Relaxed structures: InSb2Se4Br

Sheets with different numbers of layers were taken from layered InSb2Se4Br, stacked as in the bulk. Each sheet stands free in vacuum, and its atoms and in-plane lattice relaxed.

InSb2Se4Br (C2/m), relaxed in PBE+D3(BJ) (VASP):
{"group": "C2/m", "cell": {"a": 20.674, "b": 4.011, "c": 11.84, "beta": 118.45}, "sites": [["Br", "4i", 0.1006, 0, 0.5307], ["In", "4i", 0.1611, 0.5, 0.4345], ["Sb", "4i", 0.0501, 0, 0.7765], ["Sb", "4i", 0.2046, 0.5, 0.0989], ["Se", "4i", 0.0362, 0.5, 0.2085], ["Se", "4i", 0.0984, 0, 0.0279], ["Se", "4i", 0.178, 0.5, 0.8558], ["Se", "4i", 0.2151, 0, 0.3421]]}

A sheet of InSb2Se4Br (C2/m), 1 layer, relaxed in PBE+D3(BJ) (VASP):
16
Lattice="4.015 0 0 0 17.0263 0 0 0 17.2401" pbc="T T F"
Se 0 2.209 5.611
Se 2.007 16.032 6.472
Sb 2.007 3.702 6.818
Se 0 12.651 6.906
Br 2.007 9.447 7.394
Sb 0 0.389 7.713
Se 0 5.578 8.211
In 2.007 13.887 8.181
Se 2.007 2.335 9.03
In 0 11.052 9.059
Sb 2.007 7.524 9.528
Br 0 15.492 9.846
Se 2.007 12.288 10.334
Sb 0 4.211 10.422
Se 0 8.907 10.768
Se 2.007 5.704 11.629

A sheet of InSb2Se4Br (C2/m), 2 layers, relaxed in PBE+D3(BJ) (VASP):
32
Lattice="4.0096 0 0 0 18.2899 0 0 0 23.1247" pbc="T T F"
Se 0 1.709 6.493
Br 2.005 10.781 6.553
Sb 2.005 3.574 7.088
Se 0 14.166 7.124
Se 2.005 17.358 7.606
Se 0 5.653 7.844
In 0 11.797 8.308
Sb 2.005 7.975 8.408
Sb 0 0.438 8.842
In 2.005 14.911 8.791
Se 2.005 2.787 9.558
Se 0 9.395 9.592
Se 2.005 12.583 10.091
Sb 0 4.889 10.416
Br 0 15.943 10.679
Se 2.005 6.785 10.775
Se 2.005 10.216 12.35
Br 0 1.058 12.446
Sb 0 12.112 12.709
Se 2.005 4.417 13.034
Se 0 7.606 13.532
Se 2.005 14.214 13.567
In 2.005 2.089 14.334
Sb 0 16.562 14.283
Sb 2.005 9.025 14.717
In 0 5.204 14.816
Se 0 11.348 15.281
Se 2.005 17.932 15.519
Se 0 2.835 16.001
Sb 2.005 13.427 16.036
Br 2.005 6.219 16.572
Se 0 15.292 16.631
